In3B2P2Sb3 (R3m)

In3B2P2Sb3 was built from In3Ga2P2Sb3 (R3m; itself made from InSb by substitution) by replacing Ga by B.

How was it computed?
The DFT code relaxed the cell in r2SCAN, with the DFT code's soft PAW datasets, plane waves to 500 eV, Gaussian smearing of 0.1 eV. A copy was also relaxed with PBEsol and the machine-learned potential PET-OMAD-S.

Computing times, on virtual CPUs of a shared AMD EPYC server
Method | k-points | One run
r2SCAN | 8×8×8 | 2.2 min on 1 CPU
PBEsol | 8×8×8 | 87 s on 1 CPU
r2SCAN+SOC | 8×8×8 | 2.9 min on 2 CPUs
HSE03+SOC | 5×5×5 | 2.7 min on 16 CPUs
HSE06 | 8×8×8 | 76 s on 16 CPUs
PET-OMAD-S | n/a | under 1 s on 1 CPU
One run is the wall time to compute the 10-atom cell from scratch, at fixed geometry with those k-points, plus any analysis of its bands, orbitals and charges, which differs between methods.

A machine-learned potential finds that this structure, once disturbed, distorts and gains at least 146 meV per atom. The formation energy's elemental references include orthorhombic P. The density of states is a broadened average over interpolated bands, and can be 20% or more from the value at the Fermi level itself.

Where are the atoms?
The crystal is trigonal (R3m). Its primitive cell in extended XYZ format, in Å:
10
Lattice="0 -3.5241 -2.0346 0 3.5241 -2.0346 17.2617 1.1747 2.0346" pbc="T T T"
P 14.543 1.175 -2.035
P 11.049 2.349 0
B 10.555 0 0
B 3.411 -1.175 -2.035
In 17.037 1.175 -2.035
In 13.586 2.349 0
In 6.919 1.175 -2.035
Sb 8.281 0 0
Sb 4.105 1.175 -2.035
Sb 1.14 -1.175 -2.035

What does the calculation predict?
Formation energy (eV/atom): r2SCAN gives 0.302, PBEsol gives 0.390, PET-OMAD-S gives 0.369
Volume per atom (Å³): r2SCAN gives 24.75, PBEsol gives 24.04, PET-OMAD-S gives 23.64
Bulk modulus (GPa): PET-OMAD-S gives 55
Density of states at E_F (states/eV per atom): r2SCAN gives 0.16, PBEsol gives 0.22

It has no band gap in r2SCAN. It has none in HSE06 either.

What is known of its stability?
At 0 K, r2SCAN finds no imaginary vibration at the zone centre, though PET-OMAD-S finds it unstable, with imaginary vibration in a supercell of 40 atoms (down to 64i cm⁻¹). In r2SCAN it is unstable against its elements.